Crystal record: PtAl4 (I4/m)

PtAl4 was derived from CoAl4 (I4/m; itself made from Al by substitution) by replacing Co by Pt.

How was it computed?
The geometry is from PBEsol (Quantum ESPRESSO, 45 Ry cutoff) under symmetry constraints. Values from the machine-learned potential MACE-MPA-0 follow a separate relaxation.

Computing times, on virtual CPUs of a shared server
Method | k-points | One run
PBEsol (Quantum ESPRESSO) | 11×11×11 | 2 min on 2 CPUs
r2SCAN (VASP) | 11×11×11 | not given
MACE-MPA-0 | n/a | under 1 s on 1 CPU
One run is the wall time to compute the 5-atom cell from scratch, at fixed geometry with those k-points, plus any analysis of its bands, orbitals and charges, which differs between methods.

The density of states is a broadened average over interpolated bands, and can be 20% or more from the value at the Fermi level itself.

Where are the atoms?
The crystal is tetragonal (I4/m). Its primitive cell in POSCAR format:
PtAl4
1.0
-1.9749 -4.3751 0
-1.9749 4.3751 0
1.9749 0 -4.3751
Al Pt
4 1
Direct
0.8929 0.6985 0.5914
0.6985 0.1071 0.8056
0.3015 0.8929 0.1944
0.1071 0.3015 0.4086
0.5 0.5 0

What is known of its stability?
At 0 K, MACE-MPA-0 finds almost no stiffness against one strain.

What does the calculation predict?
Property | Method and value
Formation energy (eV/atom) | PBEsol gives −0.382, MACE-MPA-0 gives −0.359
Volume per atom (Å³) | PBEsol gives 15.12, MACE-MPA-0 gives 15.51
Density of states at E_F (states/eV per atom) | PBEsol gives 0.38

It has no band gap in PBEsol.

What has been measured?
A sample of this composition has been made, with a cell that fits P3c1 (Antonyshyn et al., 2023).